Relaxed structures: ScInN2

One point defect at a time was put into ScInN2: N vacancy (next to 6 In); N vacancy (next to 3 In and 3 Sc). The perfect cell has 32 atoms. Its lattice was held, and the atoms relaxed.

A neutral N vacancy (next to 6 In) in ScInN2 (R-3m), 32-atom cell, relaxed in PBE:
{"group": "R-3m", "cell": {"a": 6.538, "c": 31.756}, "sites": [["In", "6c", 0, 0, 0.1233], ["In", "18h", 0.0001, 0.5, 0.8772], ["N", "3a", 0, 0, 0], ["N", "6c", 0, 0, 0.2532], ["N", "9d", 0, 0.5, 0.5], ["N", "9e", 0, 0.5, 0], ["N", "18h", 0, 0.5, 0.7468], ["Sc", "6c", 0, 0, 0.3736], ["Sc", "18h", 0.0006, 0.5003, 0.3737]]}

A neutral N vacancy (next to 3 In and 3 Sc) in ScInN2 (R-3m), 32-atom cell, relaxed in PBE:
{"group": "R3m", "cell": {"a": 6.538, "c": 31.756}, "sites": [["In", "3a", 0, 0, 0.1242], ["In", "3a", 0, 0, 0.877], ["In", "9b", 0.1677, 0.3354, 0.2102], ["In", "9b", 0.1684, 0.3367, 0.4565], ["N", "3a", 0, 0, 0.0003], ["N", "3a", 0, 0, 0.254], ["N", "3a", 0, 0, 0.4984], ["N", "9b", 0.0006, 0.5003, 0.2534], ["N", "9b", 0.0034, 0.5017, 0.7464], ["N", "9b", 0.1673, 0.3347, 0.8339], ["N", "9b", 0.1677, 0.3355, 0.3344], ["Sc", "3a", 0, 0, 0.3735], ["Sc", "3a", 0, 0, 0.6277], ["Sc", "9b", 0.1678, 0.3356, 0.9587], ["Sc", "9b", 0.1737, 0.3474, 0.7059]]}
